Relaxed structures: CaAuBi2

Films of CaAuBi2 with (100) faces were cut to different thicknesses. Each has the bulk's composition, and bare surfaces. Indices refer to the conventional cell of the ordered crystal (I4/mmm). On the tetragonal axes of the simpler crystal in which Ca and Bi aren't told apart, (100) is of the type {110}. The in-plane lattice was held at the bulk's, and all atoms relaxed.

CaAuBi2 (I4/mmm), relaxed in r2SCAN:
{"group": "I4/mmm", "cell": {"a": 4.676, "c": 19.685}, "sites": [["Au", "4d", 0, 0.5, 0.25], ["Bi", "4c", 0, 0.5, 0], ["Bi", "4e", 0, 0, 0.343], ["Ca", "4e", 0, 0, 0.1357]]}

The (100) surface of CaAuBi2 (I4/mmm), 4.7 Å film, relaxed in PBEsol:
16
Lattice="18.8102 0 0 0 4.6891 0 0 0 15.3447" pbc="T T F"
Bi 3.267 2.345 6.154
Bi 15.543 2.345 6.154
Bi 9.405 0 6.284
Ca 6.78 2.345 6.497
Ca 12.03 2.345 6.497
Au 4.808 0 6.699
Au 14.002 0 6.699
Bi 0 0 6.975
Bi 9.405 2.345 8.37
Au 4.597 2.345 8.646
Au 14.213 2.345 8.646
Ca 2.625 0 8.848
Ca 16.185 0 8.848
Bi 0 2.345 9.06
Bi 6.138 0 9.191
Bi 12.672 0 9.191

The (100) surface of CaAuBi2 (I4/mmm), 4.7 Å film, relaxed in r2SCAN:
16
Lattice="19.6786 0 0 0 4.6758 0 0 0 15.3447" pbc="T T F"
Bi 3.897 2.338 5.86
Bi 15.781 2.338 5.86
Bi 0 0 6.578
Au 5.229 0 6.722
Bi 9.839 0 6.664
Au 14.449 0 6.722
Ca 7.22 2.338 6.943
Ca 12.459 2.338 6.943
Ca 2.62 0 8.402
Ca 17.059 0 8.402
Au 4.61 2.338 8.622
Au 15.068 2.338 8.622
Bi 0 2.338 8.68
Bi 9.839 2.338 8.766
Bi 5.942 0 9.485
Bi 13.737 0 9.485

The (100) surface of CaAuBi2 (I4/mmm), 7.0 Å film, relaxed in PBEsol:
24
Lattice="18.8102 0 0 0 4.6891 0 0 0 17.6895" pbc="T T F"
Bi 2.822 2.345 6.287
Bi 15.988 2.345 6.287
Bi 0 0 6.383
Bi 9.405 0 6.486
Ca 6.624 2.345 6.596
Ca 12.186 2.345 6.596
Au 4.539 0 6.893
Au 14.271 0 6.893
Ca 2.261 0 8.845
Bi 6.694 0 8.845
Bi 12.116 0 8.845
Ca 16.549 0 8.845
Bi 0 2.345 8.845
Au 4.312 2.345 8.845
Bi 9.405 2.345 8.845
Au 14.499 2.345 8.845
Au 4.539 0 10.796
Au 14.271 0 10.796
Ca 6.624 2.345 11.093
Ca 12.186 2.345 11.093
Bi 9.405 0 11.203
Bi 0 0 11.306
Bi 2.822 2.345 11.402
Bi 15.988 2.345 11.402

The (100) surface of CaAuBi2 (I4/mmm), 9.4 Å film, relaxed in PBEsol:
32
Lattice="18.8102 0 0 0 4.6891 0 0 0 20.0342" pbc="T T F"
Bi 9.405 0 6.253
Bi 3.163 2.345 6.302
Bi 15.647 2.345 6.302
Ca 6.688 2.345 6.432
Ca 12.122 2.345 6.432
Au 4.688 0 6.666
Au 14.122 0 6.666
Bi 0 0 6.838
Bi 9.405 2.345 8.358
Bi 6.544 0 8.843
Bi 12.266 0 8.843
Au 4.613 2.345 8.836
Au 14.197 2.345 8.836
Ca 2.588 0 8.91
Ca 16.222 0 8.91
Bi 0 2.345 8.892
Bi 9.405 0 11.142
Ca 6.817 2.345 11.125
Ca 11.993 2.345 11.125
Au 4.792 0 11.199
Au 14.018 0 11.199
Bi 2.861 2.345 11.191
Bi 15.95 2.345 11.191
Bi 0 0 11.676
Bi 9.405 2.345 13.196
Au 4.717 2.345 13.368
Au 14.093 2.345 13.368
Ca 2.717 0 13.602
Ca 16.093 0 13.602
Bi 6.242 0 13.732
Bi 12.568 0 13.732
Bi 0 2.345 13.782

The (100) surface of CaAuBi2 (I4/mmm), 9.4 Å film, relaxed in r2SCAN:
32
Lattice="19.6786 0 0 0 4.6758 0 0 0 20.0342" pbc="T T F"
Bi 9.839 0 5.736
Bi 3.705 2.338 6.229
Bi 15.974 2.338 6.229
Ca 7.084 2.338 6.295
Ca 12.595 2.338 6.295
Au 5.148 0 6.504
Au 14.53 0 6.504
Bi 0 0 7.308
Bi 9.839 2.338 7.835
Ca 2.915 0 8.659
Ca 16.763 0 8.659
Bi 6.869 0 8.862
Bi 12.81 0 8.862
Au 4.962 2.338 8.955
Au 14.716 2.338 8.955
Bi 0 2.338 9.345
Bi 9.839 0 10.69
Au 4.877 0 11.079
Au 14.802 0 11.079
Bi 2.97 2.338 11.172
Bi 16.708 2.338 11.172
Ca 6.924 2.338 11.375
Ca 12.755 2.338 11.375
Bi 0 0 12.2
Bi 9.839 2.338 12.726
Au 4.691 2.338 13.53
Au 14.987 2.338 13.53
Ca 2.755 0 13.739
Ca 16.923 0 13.739
Bi 6.135 0 13.806
Bi 13.544 0 13.806
Bi 0 2.338 14.298

The (100) surface of CaAuBi2 (I4/mmm), 11.7 Å film, relaxed in PBEsol:
40
Lattice="18.8102 0 0 0 4.6891 0 0 0 22.3789" pbc="T T F"
Bi 0 0 6.391
Bi 9.405 0 6.445
Bi 3.125 2.345 6.362
Bi 15.686 2.345 6.362
Ca 6.732 2.345 6.54
Ca 12.078 2.345 6.54
Au 4.708 0 6.669
Au 14.102 0 6.669
Bi 0 2.345 8.481
Bi 9.405 2.345 8.636
Ca 2.482 0 8.842
Ca 16.328 0 8.842
Bi 6.489 0 8.922
Bi 12.321 0 8.922
Au 4.584 2.345 8.921
Au 14.226 2.345 8.921
Bi 0 0 11.189
Au 4.694 0 11.189
Bi 9.405 0 11.189
Au 14.117 0 11.189
Bi 2.64 2.345 11.189
Ca 6.926 2.345 11.189
Ca 11.884 2.345 11.189
Bi 16.17 2.345 11.189
Ca 2.482 0 13.537
Bi 6.489 0 13.457
Bi 12.321 0 13.457
Ca 16.328 0 13.537
Au 4.584 2.345 13.458
Au 14.226 2.345 13.458
Bi 9.405 2.345 13.743
Bi 0 2.345 13.898
Au 4.708 0 15.71
Au 14.102 0 15.71
Ca 6.732 2.345 15.839
Ca 12.078 2.345 15.839
Bi 9.405 0 15.934
Bi 0 0 15.987
Bi 3.125 2.345 16.017
Bi 15.686 2.345 16.017

The (100) surface of CaAuBi2 (I4/mmm), 11.7 Å film, relaxed in r2SCAN:
40
Lattice="19.6786 0 0 0 4.6758 0 0 0 22.3789" pbc="T T F"
Bi 9.839 0 6.338
Bi 0 0 6.357
Bi 3.834 2.338 6.41
Bi 15.844 2.338 6.41
Au 5.24 0 6.453
Au 14.439 0 6.453
Ca 7.34 2.338 6.547
Ca 12.338 2.338 6.547
Bi 0 2.338 8.341
Ca 2.63 0 8.655
Ca 17.049 0 8.655
Bi 9.839 2.338 8.685
Bi 6.633 0 8.931
Bi 13.045 0 8.931
Au 4.705 2.338 9.238
Au 14.974 2.338 9.238
Bi 0 0 11.189
Au 4.826 0 11.189
Bi 9.839 0 11.189
Au 14.852 0 11.189
Bi 2.498 2.338 11.189
Ca 7.375 2.338 11.189
Ca 12.303 2.338 11.189
Bi 17.181 2.338 11.189
Au 4.705 2.338 13.141
Au 14.974 2.338 13.141
Bi 6.633 0 13.448
Bi 13.045 0 13.448
Ca 2.63 0 13.724
Ca 17.049 0 13.724
Bi 9.839 2.338 13.694
Bi 0 2.338 14.038
Ca 7.34 2.338 15.832
Ca 12.338 2.338 15.832
Au 5.24 0 15.926
Au 14.439 0 15.926
Bi 0 0 16.022
Bi 9.839 0 16.041
Bi 3.834 2.338 15.969
Bi 15.844 2.338 15.969
